Relaxed structures: Ge6SSeTe4

In Ge6SSeTe4, one Ge atom in 24 (next to 1 S and 5 Te) was replaced by Cu or Ga. All runs used one cell of 48 atoms, in which the atoms and the lattice relaxed.

Ge6SSeTe4 (Pm), relaxed in PBEsol (our DFT code):
{"group": "Pm", "cell": {"a": 7.313, "b": 4.065, "c": 10.005, "beta": 90.52}, "sites": [["Ge", "1a", 0.3184, 0, 0.6914], ["Ge", "1a", 0.6692, 0, 0.334], ["Ge", "1a", 0.999, 0, 0.0069], ["Ge", "1b", 0.1551, 0.5, 0.315], ["Ge", "1b", 0.478, 0.5, 0.9776], ["Ge", "1b", 0.8364, 0.5, 0.6593], ["S", "1b", 0.212, 0.5, 0.8304], ["Se", "1b", 0.8757, 0.5, 0.1532], ["Te", "1a", 0.0337, 0, 0.498], ["Te", "1a", 0.3648, 0, 0.162], ["Te", "1a", 0.6986, 0, 0.8314], ["Te", "1b", 0.5271, 0.5, 0.4987]]}

Ge6SSeTe4 (Pm), relaxed in vdW-DF2 (VASP) (doubtful: it relaxed to a cell whose proportions differ from the given one's by over 8%):
{"group": "Pm", "cell": {"a": 8.534, "b": 4.249, "c": 10.538, "beta": 95.4}, "sites": [["Ge", "1a", 0.3089, 0, 0.6895], ["Ge", "1a", 0.6503, 0, 0.3302], ["Ge", "1a", 0.9876, 0, 0.0145], ["Ge", "1b", 0.1443, 0.5, 0.3318], ["Ge", "1b", 0.4652, 0.5, 0.9842], ["Ge", "1b", 0.8205, 0.5, 0.6719], ["S", "1b", 0.2285, 0.5, 0.8207], ["Se", "1b", 0.8936, 0.5, 0.1545], ["Te", "1a", 0.0416, 0, 0.4939], ["Te", "1a", 0.3696, 0, 0.1497], ["Te", "1a", 0.7123, 0, 0.8281], ["Te", "1b", 0.5455, 0.5, 0.489]]}

Ge6SSeTe4 (Pm), relaxed in HSE06 (our DFT code):
{"group": "Pm", "cell": {"a": 7.695, "b": 4.068, "c": 10.061, "beta": 93.28}, "sites": [["Ge", "1a", 0.3224, 0, 0.6902], ["Ge", "1a", 0.6604, 0, 0.3339], ["Ge", "1a", 0.9957, 0, 0.0118], ["Ge", "1b", 0.1483, 0.5, 0.3268], ["Ge", "1b", 0.4757, 0.5, 0.9864], ["Ge", "1b", 0.8243, 0.5, 0.6681], ["S", "1b", 0.232, 0.5, 0.8226], ["Se", "1b", 0.887, 0.5, 0.1507], ["Te", "1a", 0.0308, 0, 0.4934], ["Te", "1a", 0.3596, 0, 0.1551], ["Te", "1a", 0.6963, 0, 0.8274], ["Te", "1b", 0.5355, 0.5, 0.4916]]}

Cu substituting for Ge (next to 1 S and 5 Te) in Ge6SSeTe4 (Pm), 1 in 24, relaxed in PBEsol (our DFT code):
48
Lattice="-7.3092 8.0802 -0.1485 -7.3092 -8.0802 -0.1485 7.0556 0 10.0596" pbc="T T T"
Ge -7.316 -4.059 -0.105
Ge -7.283 -0.014 -0.083
Ge -7.283 4.054 -0.083
Ge -0.007 0.019 0.043
Te -12.037 -0.044 1.345
Se -8.232 2.02 1.349
Se -8.242 -2.008 1.378
Te -4.728 -3.996 1.493
Se -0.933 -2.032 1.527
Te -4.686 0.023 1.512
Se -0.945 2.02 1.474
Te -4.686 4.017 1.512
Ge -6.201 -6.06 3.019
Ge -6.268 2.02 3.026
Ge -6.278 -1.944 3.072
Ge -9.853 0.016 3.087
Ge -6.278 5.984 3.072
Ge -2.544 -4.056 3.236
Ge -2.463 0.001 3.25
Ge -2.463 4.04 3.25
Te -3.652 -6.06 4.806
Te -7.198 -4.017 4.784
Te -3.589 -2.01 4.863
Te 0.111 -0.023 4.932
Te -7.288 0.124 4.895
Te -3.567 2.02 4.88
Te -7.288 3.916 4.895
Te -3.589 6.05 4.863
Cu -1.596 -6.06 6.367
Ge -1.384 -2.028 6.505
Ge -1.356 2.02 6.516
Ge -1.384 6.068 6.505
Ge -5.115 -4.066 6.751
Ge -5.166 0.012 6.768
Ge -5.166 4.028 6.768
Ge 2.194 0.025 6.9
Te -2.357 -4.144 8.076
S -5.927 -2.04 8.134
Te -2.409 -0.013 8.195
Te 4.952 0.103 8.225
S -5.941 2.02 8.184
Te -2.409 4.053 8.195
S 1.382 -2 8.283
S 1.361 2.02 8.281
Ge -3.998 -2.082 9.596
Ge 3.311 -1.958 9.745
Ge -4.049 2.02 9.681
Ge 3.293 2.02 9.767

Cu substituting for Ge (next to 1 S and 5 Te) in Ge6SSeTe4 (Pm), 1 in 24, relaxed in HSE06 (our DFT code) (doubtful: this method may have relaxed the cell to another structure than the given one):
48
Lattice="-7.8257 8.0673 0.0814 -7.8257 -8.0673 0.0814 7.2412 0 9.8956" pbc="T T T"
Ge -0.075 0 0.107
Ge -7.901 -4.034 0.188
Ge -7.849 -0.003 0.199
Ge -7.849 4.037 0.199
Se -0.938 -2.041 1.54
Se -0.993 2.017 1.507
Te -5.114 -4.027 1.577
Se -8.764 -1.993 1.621
Te -5.067 0.009 1.591
Se -8.748 2.017 1.611
Te -5.067 4.024 1.591
Te -12.94 -0.006 1.659
Ge -6.848 -6.05 3.334
Ge -2.909 -4.057 3.317
Ge -2.837 -0.006 3.334
Ge -2.837 4.04 3.334
Ge -6.861 -1.979 3.389
Ge -10.735 0.023 3.398
Ge -6.844 2.017 3.368
Ge -6.861 6.013 3.389
Te -3.994 -6.05 4.839
Te -3.898 -2.019 4.93
Te -0.019 -0.003 4.936
Te -3.874 2.017 4.93
Te -3.898 6.052 4.93
Te -7.845 -4.031 5.018
Te -7.877 0.038 5.049
Te -7.877 3.996 5.049
Ge -1.778 -2.017 6.696
Ge -1.762 2.017 6.693
Ge -1.778 6.051 6.696
Cu -2.444 -6.05 6.829
Ge 2.181 0.011 6.828
Ge -5.645 -4.045 6.91
Ge -5.694 0.003 6.899
Ge -5.694 4.031 6.899
S -6.442 -2.015 8.244
S 1.384 -2.019 8.163
Te 5.016 -0.027 8.205
S -6.447 2.017 8.248
S 1.408 2.017 8.174
Te -2.81 -4.006 8.287
Te -2.829 0.006 8.301
Te -2.829 4.028 8.301
Ge 3.158 -2.024 9.796
Ge 3.196 2.017 9.799
Ge -4.668 -2.01 9.877
Ge -4.693 2.017 9.888

Ga substituting for Ge (next to 1 S and 5 Te) in Ge6SSeTe4 (Pm), 1 in 24, relaxed in PBEsol (our DFT code):
48
Lattice="-7.3123 8.1362 -0.1248 -7.3123 -8.1362 -0.1248 7.0287 0 10.0741" pbc="T T T"
Ge -7.314 -4.08 -0.051
Ge -7.322 -0.006 -0.053
Ge -7.322 4.074 -0.053
Ge -0.001 0.012 0.074
Se -8.264 -2.026 1.375
Te -12.028 0.001 1.391
Se -8.268 2.034 1.375
Te -4.716 -4.069 1.515
Se -0.952 -2.042 1.5
Te -4.702 0.005 1.523
Se -0.938 2.034 1.524
Te -4.702 4.063 1.523
Ge -6.268 -2.017 3.045
Ge -6.282 2.034 3.033
Ge -6.268 6.085 3.045
Ge -6.221 -6.102 3.067
Ge -9.834 0.002 3.168
Ge -2.522 -4.07 3.293
Ge -2.502 0.013 3.276
Ge -2.502 4.055 3.276
Te -7.217 -4.059 4.819
Te -7.234 0.011 4.836
Te -7.234 4.057 4.836
Te -3.612 -6.102 4.89
Te -3.603 -2.023 4.892
Te 0.095 -0.009 4.944
Te -3.598 2.034 4.896
Te -3.603 6.091 4.892
Ga -1.341 -6.102 6.55
Ge -1.39 -2.027 6.542
Ge -1.386 2.034 6.54
Ge -1.39 6.095 6.542
Ge -5.16 -4.092 6.778
Ge -5.187 -0.023 6.828
Ge -5.187 4.091 6.828
Ge 2.152 0.024 6.903
Te -2.437 -4.068 8.214
S -5.981 -2.039 8.179
Te -2.454 0.007 8.22
S -6.033 2.034 8.167
Te -2.454 4.061 8.22
S 1.332 -2.029 8.304
Te 4.876 -0.001 8.338
S 1.329 2.034 8.267
Ge -4.065 -2.065 9.681
Ge -4.114 2.034 9.668
Ge 3.248 -2.003 9.806
Ge 3.235 2.034 9.779

Ga substituting for Ge (next to 1 S and 5 Te) in Ge6SSeTe4 (Pm), 1 in 24, relaxed in vdW-DF2 (VASP) (doubtful: it relaxed to a cell whose proportions differ from the given one's by over 8%):
48
Lattice="-8.5623 8.4761 0.182 -8.5623 -8.4761 0.182 7.8036 0 10.3055" pbc="T T T"
Ge -0.138 -0.012 0.138
Ge -8.701 -4.227 0.32
Ge -8.663 0.003 0.336
Ge -8.663 4.235 0.336
Se -1.037 2.119 1.636
Te -5.543 -4.233 1.693
Se -1.012 -2.13 1.653
Te -5.5 0.004 1.677
Te -5.5 4.234 1.677
Se -9.574 -2.108 1.835
Se -9.572 2.119 1.827
Te -14.105 -0.006 1.875
Ge -3.287 -4.259 3.535
Ge -3.243 -0.006 3.518
Ge -3.243 4.244 3.518
Ge -7.566 -6.357 3.621
Ge -7.57 -2.116 3.634
Ge -7.574 2.119 3.644
Ge -7.57 6.354 3.634
Ge -11.849 0.021 3.717
Te -4.289 -6.357 5.202
Te -4.263 -2.115 5.225
Te -0.017 -0.007 5.165
Te -4.249 2.119 5.204
Te -4.263 6.353 5.225
Te -8.58 -4.231 5.347
Te -8.587 0.011 5.368
Te -8.587 4.227 5.368
Ga -1.964 -6.357 7.075
Ge -2.055 -2.126 7.096
Ge 2.125 0.007 7.146
Ge -2.036 2.119 7.066
Ge -2.055 6.364 7.096
Ge -6.438 -4.245 7.328
Ge -6.441 -0.003 7.357
Ge -6.441 4.241 7.357
S 1.334 -2.119 8.557
Te 5.453 -0.045 8.593
S 1.34 2.119 8.551
S -7.229 -2.12 8.739
Te -3.077 0.012 8.741
Te -3.077 4.226 8.741
Te -3.11 -4.193 8.775
S -7.228 2.119 8.762
Ge 3.239 -2.111 10.22
Ge 3.249 2.119 10.212
Ge -5.323 -2.127 10.402
Ge -5.343 2.119 10.439

Ga substituting for Ge (next to 1 S and 5 Te) in Ge6SSeTe4 (Pm), 1 in 24, relaxed in r2SCAN (our DFT code):
48
Lattice="-7.8301 8.1338 0.0577 -7.8301 -8.1338 0.0577 7.2774 0 9.932" pbc="T T T"
Ge -0.063 0.002 0.099
Ge -7.894 -4.069 0.157
Ge -7.883 -0.002 0.164
Ge -7.883 4.068 0.164
Se -0.93 -2.044 1.528
Se -0.924 2.033 1.53
Te -5.119 -4.057 1.591
Se -8.76 -2.023 1.585
Te -12.949 -0.01 1.648
Te -5.082 0.001 1.575
Se -8.755 2.033 1.577
Te -5.082 4.066 1.575
Ge -6.806 -6.1 3.323
Ge -2.917 -4.08 3.341
Ge -6.853 -2.015 3.328
Ge -2.886 0 3.324
Ge -6.857 2.033 3.337
Ge -2.886 4.067 3.324
Ge -6.853 6.082 3.328
Ge -10.747 0.013 3.399
Te -3.921 -6.1 4.939
Te -3.899 -2.028 4.943
Te 0.004 -0.008 4.943
Te -3.894 2.033 4.929
Te -3.899 6.095 4.943
Te -7.826 -4.059 5.001
Te -7.864 0.027 5.031
Te -7.864 4.04 5.031
Ga -1.692 -6.1 6.655
Ge -1.766 -2.033 6.7
Ge -1.766 2.033 6.682
Ge -1.766 6.1 6.7
Ge 2.137 0.015 6.826
Ge -5.693 -4.082 6.884
Ge -5.722 -0.007 6.937
Ge -5.722 4.074 6.937
S 1.378 -2.035 8.203
S 1.39 2.033 8.173
Te -2.791 -4.066 8.311
S -6.452 -2.032 8.26
Te -2.812 0.008 8.303
Te 5.039 -0.001 8.253
S -6.497 2.033 8.281
Te -2.812 4.058 8.303
Ge 3.178 -2.018 9.808
Ge 3.183 2.033 9.788
Ge -4.652 -2.049 9.865
Ge -4.702 2.033 9.89

Ga substituting for Ge (next to 1 S and 5 Te) in Ge6SSeTe4 (Pm), 1 in 24, relaxed in HSE06 (our DFT code):
48
Lattice="-7.7222 8.0858 0.0408 -7.7222 -8.0858 0.0408 7.1956 0 10.0096" pbc="T T T"
Ge -0.057 0 0.11
Ge -7.779 -4.043 0.15
Ge -7.748 -0.001 0.158
Ge -7.748 4.044 0.158
Se -0.947 -2.034 1.53
Se -0.959 2.021 1.519
Te -5.047 -4.031 1.593
Se -8.669 -2.009 1.57
Te -12.769 -0.012 1.634
Te -5.02 -0.004 1.584
Se -8.657 2.021 1.562
Te -5.02 4.047 1.584
Ge -6.727 -6.064 3.315
Ge -6.766 -2.005 3.333
Ge -6.75 2.021 3.332
Ge -6.766 6.047 3.333
Ge -2.838 -4.058 3.363
Ge -10.56 0.015 3.404
Ge -2.795 0 3.358
Ge -2.795 4.043 3.358
Te -3.901 -6.064 4.934
Te -7.737 -4.038 5.001
Te -3.849 -2.018 4.959
Te -7.759 0.03 5.033
Te -0.014 -0.005 4.96
Te -3.837 2.021 4.952
Te -7.759 4.013 5.033
Te -3.849 6.061 4.959
Ga -1.676 -6.064 6.657
Ge -1.727 -2.019 6.727
Ge -1.718 2.021 6.717
Ge -1.727 6.061 6.727
Ge -5.572 -4.058 6.942
Ge 2.15 0.015 6.901
Ge -5.59 -0.003 6.975
Ge -5.59 4.046 6.975
S 1.389 2.021 8.25
Te -2.766 -4.041 8.334
S -6.344 -2.016 8.3
S 1.378 -2.027 8.259
Te -2.784 0.005 8.336
Te 4.956 -0.002 8.293
S -6.372 2.021 8.323
Te -2.784 4.038 8.336
Ge -4.55 -2.036 9.92
Ge 3.172 -2.007 9.879
Ge 3.176 2.021 9.89
Ge -4.594 2.021 9.953
